Relaxed structures: LiScNiSi

In LiScNiSi, every Si atom was replaced by Ge, Sn or Pb. Each began in the structure of LiScNiSi, and the atoms and the lattice relaxed within its symmetry.

LiScNiSi (F-43m), relaxed in PBEsol (VASP):
{"group": "F-43m", "cell": {"a": 5.91}, "sites": [["Li", "4a", 0, 0, 0], ["Ni", "4b", 0, 0, 0.5], ["Sc", "4c", 0.25, 0.25, 0.25], ["Si", "4d", 0.25, 0.25, 0.75]]}

LiScNiSi (F-43m), relaxed in rVV10 (our DFT code):
{"group": "F-43m", "cell": {"a": 5.986}, "sites": [["Li", "4a", 0, 0, 0], ["Ni", "4b", 0, 0, 0.5], ["Sc", "4d", 0.25, 0.25, 0.75], ["Si", "4c", 0.25, 0.25, 0.25]]}

LiScNiSi (F-43m), relaxed in mBEEF (VASP):
{"group": "F-43m", "cell": {"a": 5.936}, "sites": [["Li", "4a", 0, 0, 0], ["Ni", "4b", 0, 0, 0.5], ["Sc", "4c", 0.25, 0.25, 0.25], ["Si", "4d", 0.25, 0.25, 0.75]]}

LiScNiSi (F-43m), relaxed in WC (SIESTA):
{"group": "F-43m", "cell": {"a": 5.932}, "sites": [["Li", "4a", 0, 0, 0], ["Ni", "4b", 0, 0, 0.5], ["Sc", "4d", 0.25, 0.25, 0.75], ["Si", "4c", 0.25, 0.25, 0.25]]}

LiScNiGe (F-43m), relaxed in rVV10 (our DFT code):
{"group": "F-43m", "cell": {"a": 6.084}, "sites": [["Ge", "4c", 0.25, 0.25, 0.25], ["Li", "4a", 0, 0, 0], ["Ni", "4b", 0, 0, 0.5], ["Sc", "4d", 0.25, 0.25, 0.75]]}

LiScNiGe (F-43m), relaxed in mBEEF (VASP):
{"group": "F-43m", "cell": {"a": 6.008}, "sites": [["Ge", "4d", 0.25, 0.25, 0.75], ["Li", "4a", 0, 0, 0], ["Ni", "4b", 0, 0, 0.5], ["Sc", "4c", 0.25, 0.25, 0.25]]}

LiScNiGe (F-43m), relaxed in WC (SIESTA):
{"group": "F-43m", "cell": {"a": 6.007}, "sites": [["Ge", "4c", 0.25, 0.25, 0.25], ["Li", "4a", 0, 0, 0], ["Ni", "4b", 0, 0, 0.5], ["Sc", "4d", 0.25, 0.25, 0.75]]}

LiScNiSn (F-43m), relaxed in rVV10 (our DFT code):
{"group": "F-43m", "cell": {"a": 6.351}, "sites": [["Li", "4a", 0, 0, 0], ["Ni", "4b", 0, 0, 0.5], ["Sc", "4c", 0.25, 0.25, 0.25], ["Sn", "4d", 0.25, 0.25, 0.75]]}

LiScNiSn (F-43m), relaxed in mBEEF (VASP):
{"group": "F-43m", "cell": {"a": 6.273}, "sites": [["Li", "4a", 0, 0, 0], ["Ni", "4b", 0, 0, 0.5], ["Sc", "4c", 0.25, 0.25, 0.25], ["Sn", "4d", 0.25, 0.25, 0.75]]}

LiScNiSn (F-43m), relaxed in WC (SIESTA):
{"group": "F-43m", "cell": {"a": 6.269}, "sites": [["Li", "4a", 0, 0, 0], ["Ni", "4b", 0, 0, 0.5], ["Sc", "4d", 0.25, 0.25, 0.75], ["Sn", "4c", 0.25, 0.25, 0.25]]}

LiScNiPb (F-43m), relaxed in rVV10 (our DFT code):
{"group": "F-43m", "cell": {"a": 6.464}, "sites": [["Li", "4a", 0, 0, 0], ["Ni", "4b", 0, 0, 0.5], ["Pb", "4d", 0.25, 0.25, 0.75], ["Sc", "4c", 0.25, 0.25, 0.25]]}

LiScNiPb (F-43m), relaxed in r2SCAN (our DFT code):
{"group": "F-43m", "cell": {"a": 6.382}, "sites": [["Li", "4a", 0, 0, 0], ["Ni", "4b", 0, 0, 0.5], ["Pb", "4c", 0.25, 0.25, 0.25], ["Sc", "4d", 0.25, 0.25, 0.75]]}

LiScNiPb (F-43m), relaxed in mBEEF (VASP):
{"group": "F-43m", "cell": {"a": 6.366}, "sites": [["Li", "4a", 0, 0, 0], ["Ni", "4b", 0, 0, 0.5], ["Pb", "4c", 0.25, 0.25, 0.25], ["Sc", "4d", 0.25, 0.25, 0.75]]}

LiScNiPb (F-43m), relaxed in WC (SIESTA):
{"group": "F-43m", "cell": {"a": 6.368}, "sites": [["Li", "4a", 0, 0, 0], ["Ni", "4b", 0, 0, 0.5], ["Pb", "4d", 0.25, 0.25, 0.75], ["Sc", "4c", 0.25, 0.25, 0.25]]}

LiScNiGe (F-43m), held on the lattice of LiScNiSi, spin-polarized, relaxed in PBEsol (VASP):
{"group": "F-43m", "cell": {"a": 5.91}, "sites": [["Ge", "4c", 0.25, 0.25, 0.25], ["Li", "4a", 0, 0, 0], ["Ni", "4b", 0, 0, 0.5], ["Sc", "4d", 0.25, 0.25, 0.75]]}

LiScNiGe (F-43m), held on the lattice of LiScNiSi, spin-polarized, relaxed in rVV10 (our DFT code):
{"group": "F-43m", "cell": {"a": 5.986}, "sites": [["Ge", "4d", 0.25, 0.25, 0.75], ["Li", "4a", 0, 0, 0], ["Ni", "4b", 0, 0, 0.5], ["Sc", "4c", 0.25, 0.25, 0.25]]}

LiScNiGe (F-43m), held on the lattice of LiScNiSi, spin-polarized, relaxed in mBEEF (VASP):
{"group": "F-43m", "cell": {"a": 5.936}, "sites": [["Ge", "4d", 0.25, 0.25, 0.75], ["Li", "4a", 0, 0, 0], ["Ni", "4b", 0, 0, 0.5], ["Sc", "4c", 0.25, 0.25, 0.25]]}

LiScNiGe (F-43m), held on the lattice of LiScNiSi, spin-polarized, relaxed in WC (SIESTA):
{"group": "F-43m", "cell": {"a": 5.931}, "sites": [["Ge", "4c", 0.25, 0.25, 0.25], ["Li", "4a", 0, 0, 0], ["Ni", "4b", 0, 0, 0.5], ["Sc", "4d", 0.25, 0.25, 0.75]]}
